Cubic CdMnAu2 from first principles

This crystal was built from MgMnAu2 (Fm-3m) by replacing Mg by Cd.

How was it computed?
The geometry is from PBEsol (VASP, 520 eV cutoff) under symmetry constraints. Single-point runs followed with r2SCAN+SOC (VASP). Values from the machine-learned potential SevenNet-l3i5 follow a separate relaxation.

Computing times, on virtual CPUs of a shared Intel Xeon server
Method | k-points | One run
PBEsol (VASP) | 9×9×9 | not given
r2SCAN (VASP) | 9×9×9 | not given
r2SCAN+SOC (VASP) | 9×9×9 | not given
TM (VASP) | 9×9×9 | not given
SevenNet-l3i5 | n/a | under 1 s on 1 CPU
PBEsol+DMFT (w2dynamics) | 16×16×16 | 4.7 min on 8 CPUs
One run is the wall time to compute the 4-atom cell from scratch, at fixed geometry with those k-points, plus any analysis of its bands, orbitals and charges, which differs between methods. DMFT's k-points and times are for primitive cells, which can have fewer atoms, and one run covers its bands and all the iterations of its loop.

A machine-learned potential finds that this structure, once disturbed, distorts and gains at least 6 meV per atom. The formation energy's elemental references include antiferromagnetic fcc Mn. Bulk CdMnAu2 was computed with parallel spins. At its relaxed geometry under PBEsol, the lower of two antiparallel starts ends about 30 meV per magnetic atom higher, and no other order was tried.

Where are the atoms?
data_CdMnAu2
_symmetry_space_group_name_H-M 'Fm-3m'
_symmetry_Int_Tables_number 225
_cell_length_a 6.477
_cell_length_b 6.477
_cell_length_c 6.477
_cell_angle_alpha 90
_cell_angle_beta 90
_cell_angle_gamma 90
loop_
_atom_site_label
_atom_site_fract_x
_atom_site_fract_y
_atom_site_fract_z
Cd1 0 0 0
Mn1 0 0 0.5
Au1 0.25 0.25 0.25

What is known of its stability?
At 0 K, PBEsol finds no imaginary vibration at the zone centre, though SevenNet-l3i5 finds almost no stiffness against one strain.

What does the calculation predict?
Property | PBEsol | r2SCAN+SOC | SevenNet-l3i5
Formation energy (eV/atom) | −0.046 | n/a | −0.097
Spin moment per atom (μB) | 1.03 | 1.10 | n/a
Volume per atom (Å³) | 16.98 | n/a | 18.13
Bulk modulus (GPa) | 126 | n/a | n/a

It has no band gap in PBEsol, and the states at the Fermi level are mainly Mn d and Au d. r2SCAN in the program VASP disagrees on the formation energy, giving −0.254 eV/atom. Dynamical mean-field theory (PBEsol+DMFT in w2dynamics; U = 6 eV and J = 0.76 eV on Mn d) describes the paramagnet at 600 K. Such results depend on U and J. The paramagnet is a metal whose carriers scatter strongly off the large moments of Mn, so no mass enhancement is given. It has unscreened d moments of up to 3.8 μB.